Relaxed structures: RbCl3

In RbCl3, one Cl atom in 24 (4-fold site) was replaced by Se or Br. All runs used one cell of 32 atoms, in which the atoms and the lattice relaxed.

RbCl3 (R-3m), relaxed in vdW-DF3-opt2 (Quantum ESPRESSO):
{"group": "R-3m", "cell": {"a": 5.267, "c": 21.109}, "sites": [["Cl", "3b", 0, 0, 0.5], ["Cl", "6c", 0, 0, 0.3905], ["Rb", "3a", 0, 0, 0]]}

RbCl3 (R-3m), relaxed in r2SCAN+D3(BJ)-ATM (our DFT code):
{"group": "R-3m", "cell": {"a": 5.338, "c": 20.928}, "sites": [["Cl", "3b", 0, 0, 0.5], ["Cl", "6c", 0, 0, 0.3903], ["Rb", "3a", 0, 0, 0]]}

Se substituting for Cl (4-fold site) in RbCl3 (R-3m), 1 in 24, spin-polarized, relaxed in r2SCAN (our DFT code):
{"group": "R3m", "cell": {"a": 10.818, "c": 42.328}, "sites": [["Cl", "3a", 0, 0, 0.244], ["Cl", "3a", 0, 0, 0.3125], ["Cl", "3a", 0, 0, 0.6895], ["Cl", "3a", 0, 0, 0.742], ["Cl", "3a", 0, 0, 0.7981], ["Cl", "9b", 0.0023, 0.5012, 0.3047], ["Cl", "9b", 0.0105, 0.5053, 0.8079], ["Cl", "9b", 0.0139, 0.5069, 0.7525], ["Cl", "9b", 0.0152, 0.5076, 0.699], ["Cl", "9b", 0.1676, 0.3353, 0.5841], ["Cl", "9b", 0.1687, 0.3374, 0.5291], ["Rb", "3a", 0, 0, 0.5019], ["Rb", "3a", 0, 0, 0.9971], ["Rb", "9b", 0.0137, 0.5069, 0.0008], ["Rb", "9b", 0.0212, 0.5106, 0.4956], ["Se", "3a", 0, 0, 0.1935]]}

Se substituting for Cl (4-fold site) in RbCl3 (R-3m), 1 in 24, spin-polarized, relaxed in PBEsol (our DFT code):
{"group": "R3m", "cell": {"a": 10.72, "c": 41.669}, "sites": [["Cl", "3a", 0, 0, 0.2435], ["Cl", "3a", 0, 0, 0.3104], ["Cl", "3a", 0, 0, 0.6894], ["Cl", "3a", 0, 0, 0.7426], ["Cl", "3a", 0, 0, 0.7988], ["Cl", "9b", 0.0005, 0.5003, 0.3051], ["Cl", "9b", 0.0105, 0.5053, 0.6986], ["Cl", "9b", 0.0125, 0.5062, 0.7528], ["Cl", "9b", 0.0133, 0.5066, 0.8082], ["Cl", "9b", 0.1674, 0.3349, 0.5288], ["Cl", "9b", 0.1674, 0.3349, 0.5841], ["Rb", "3a", 0, 0, 0.5014], ["Rb", "3a", 0, 0, 0.999], ["Rb", "9b", 0.0141, 0.507, 0.0001], ["Rb", "9b", 0.0215, 0.5108, 0.4967], ["Se", "3a", 0, 0, 0.1918]]}

Se substituting for Cl (4-fold site) in RbCl3 (R-3m), 1 in 24, spin-polarized, relaxed in HSE06 (our DFT code):
{"group": "R3m", "cell": {"a": 10.832, "c": 42.979}, "sites": [["Cl", "3a", 0, 0, 0.2429], ["Cl", "3a", 0, 0, 0.3121], ["Cl", "3a", 0, 0, 0.691], ["Cl", "3a", 0, 0, 0.7413], ["Cl", "3a", 0, 0, 0.7972], ["Cl", "9b", 0.0008, 0.5004, 0.3036], ["Cl", "9b", 0.0121, 0.506, 0.807], ["Cl", "9b", 0.0143, 0.5071, 0.7526], ["Cl", "9b", 0.0148, 0.5074, 0.7009], ["Cl", "9b", 0.1679, 0.3357, 0.5842], ["Cl", "9b", 0.1686, 0.3371, 0.531], ["Rb", "3a", 0, 0, 0.5015], ["Rb", "3a", 0, 0, 0.998], ["Rb", "9b", 0.0157, 0.5079, 0.9997], ["Rb", "9b", 0.0244, 0.5122, 0.4952], ["Se", "3a", 0, 0, 0.1937]]}

Br substituting for Cl (4-fold site) in RbCl3 (R-3m), 1 in 24, relaxed in r2SCAN (our DFT code):
{"group": "R3m", "cell": {"a": 10.809, "c": 42.108}, "sites": [["Br", "3a", 0, 0, 0.3026], ["Cl", "3a", 0, 0, 0.1899], ["Cl", "3a", 0, 0, 0.2463], ["Cl", "3a", 0, 0, 0.6973], ["Cl", "3a", 0, 0, 0.7524], ["Cl", "3a", 0, 0, 0.8064], ["Cl", "9b", 0.0003, 0.5001, 0.2502], ["Cl", "9b", 0.0022, 0.5011, 0.3049], ["Cl", "9b", 0.1672, 0.3345, 0.0281], ["Cl", "9b", 0.1678, 0.3355, 0.529], ["Cl", "9b", 0.1686, 0.3372, 0.083], ["Cl", "9b", 0.1698, 0.3395, 0.1374], ["Rb", "3a", 0, 0, 0.5023], ["Rb", "3a", 0, 0, 0.9991], ["Rb", "9b", 0.1677, 0.3354, 0.833], ["Rb", "9b", 0.1703, 0.3406, 0.3356]]}

Br substituting for Cl (4-fold site) in RbCl3 (R-3m), 1 in 24, relaxed in PBEsol (our DFT code):
{"group": "R3m", "cell": {"a": 10.709, "c": 41.59}, "sites": [["Br", "3a", 0, 0, 0.3034], ["Cl", "3a", 0, 0, 0.1903], ["Cl", "3a", 0, 0, 0.2464], ["Cl", "3a", 0, 0, 0.697], ["Cl", "3a", 0, 0, 0.7521], ["Cl", "3a", 0, 0, 0.8065], ["Cl", "9b", 0.0002, 0.5001, 0.2502], ["Cl", "9b", 0.0009, 0.5004, 0.3051], ["Cl", "9b", 0.1671, 0.3343, 0.5287], ["Cl", "9b", 0.1677, 0.3354, 0.028], ["Cl", "9b", 0.1682, 0.3364, 0.083], ["Cl", "9b", 0.1686, 0.3373, 0.1377], ["Rb", "3a", 0, 0, 0.5011], ["Rb", "3a", 0, 0, 0.9997], ["Rb", "9b", 0.1674, 0.3349, 0.8332], ["Rb", "9b", 0.1704, 0.3408, 0.3352]]}

Br substituting for Cl (4-fold site) in RbCl3 (R-3m), 1 in 24, relaxed in r2SCAN+D3(BJ)-ATM (our DFT code):
{"group": "R3m", "cell": {"a": 10.69, "c": 41.986}, "sites": [["Br", "3a", 0, 0, 0.1976], ["Cl", "3a", 0, 0, 0.254], ["Cl", "3a", 0, 0, 0.3105], ["Cl", "3a", 0, 0, 0.6934], ["Cl", "3a", 0, 0, 0.7475], ["Cl", "3a", 0, 0, 0.8026], ["Cl", "9b", 0, 0.5, 0.2497], ["Cl", "9b", 0.0051, 0.5025, 0.7503], ["Cl", "9b", 0.0073, 0.5037, 0.3044], ["Cl", "9b", 0.0123, 0.5061, 0.6959], ["Cl", "9b", 0.1681, 0.3363, 0.1386], ["Cl", "9b", 0.1699, 0.3398, 0.5283], ["Rb", "3a", 0, 0, 0.5036], ["Rb", "3a", 0, 0, 0.9939], ["Rb", "9b", 0.003, 0.5015, 0.0017], ["Rb", "9b", 0.0055, 0.5028, 0.4967]]}

Br substituting for Cl (4-fold site) in RbCl3 (R-3m), 1 in 24, relaxed in HSE06 (our DFT code):
{"group": "R3m", "cell": {"a": 10.808, "c": 42.735}, "sites": [["Br", "3a", 0, 0, 0.1985], ["Cl", "3a", 0, 0, 0.2529], ["Cl", "3a", 0, 0, 0.3085], ["Cl", "3a", 0, 0, 0.6952], ["Cl", "3a", 0, 0, 0.7474], ["Cl", "3a", 0, 0, 0.8015], ["Cl", "9b", 0.0014, 0.5007, 0.3031], ["Cl", "9b", 0.0027, 0.5014, 0.804], ["Cl", "9b", 0.0044, 0.5022, 0.7504], ["Cl", "9b", 0.0057, 0.5029, 0.6976], ["Cl", "9b", 0.1667, 0.3334, 0.5832], ["Cl", "9b", 0.1672, 0.3343, 0.53], ["Rb", "3a", 0, 0, 0.5001], ["Rb", "3a", 0, 0, 0.9984], ["Rb", "9b", 0.0035, 0.5017, 0.9998], ["Rb", "9b", 0.0092, 0.5046, 0.4978]]}
